Relaxed structures: TaTi3Si4

Biaxial strain was applied to TaTi3Si4 in the (100) plane. Positive strain is tensile. Indices refer to the conventional cell of the ordered crystal (Pmmm). The atoms and the rest of the lattice relaxed, so that the only stress is the imposed one.

TaTi3Si4 (Pmmm), -0.5% biaxial strain in the (100) plane, relaxed in PBE (VASP):
{"group": "Pmmm", "cell": {"a": 3.611, "b": 4.381, "c": 7.53}, "sites": [["Si", "2q", 0, 0, 0.2506], ["Si", "2t", 0.5, 0.5, 0.2548], ["Ta", "1e", 0, 0.5, 0], ["Ti", "1b", 0.5, 0, 0], ["Ti", "1d", 0.5, 0, 0.5], ["Ti", "1g", 0, 0.5, 0.5]]}

TaTi3Si4 (Pmmm), +0.5% biaxial strain in the (100) plane, relaxed in PBE (VASP):
{"group": "Pmmm", "cell": {"a": 3.578, "b": 4.425, "c": 7.606}, "sites": [["Si", "2q", 0, 0, 0.2504], ["Si", "2t", 0.5, 0.5, 0.2545], ["Ta", "1e", 0, 0.5, 0], ["Ti", "1b", 0.5, 0, 0], ["Ti", "1d", 0.5, 0, 0.5], ["Ti", "1g", 0, 0.5, 0.5]]}

TaTi3Si4 (Pmmm), +1% biaxial strain in the (100) plane, relaxed in PBE (VASP):
{"group": "Pmmm", "cell": {"a": 3.561, "b": 4.447, "c": 7.644}, "sites": [["Si", "2q", 0, 0, 0.2503], ["Si", "2t", 0.5, 0.5, 0.2544], ["Ta", "1e", 0, 0.5, 0], ["Ti", "1b", 0.5, 0, 0], ["Ti", "1d", 0.5, 0, 0.5], ["Ti", "1g", 0, 0.5, 0.5]]}

TaTi3Si4 (Pmmm), +1% biaxial strain in the (100) plane, other dimensions held, relaxed in PBE (VASP):
{"group": "Pmmm", "cell": {"a": 3.594, "b": 4.447, "c": 7.644}, "sites": [["Si", "2q", 0, 0, 0.2502], ["Si", "2t", 0.5, 0.5, 0.2542], ["Ta", "1e", 0, 0.5, 0], ["Ti", "1b", 0.5, 0, 0], ["Ti", "1d", 0.5, 0, 0.5], ["Ti", "1g", 0, 0.5, 0.5]]}
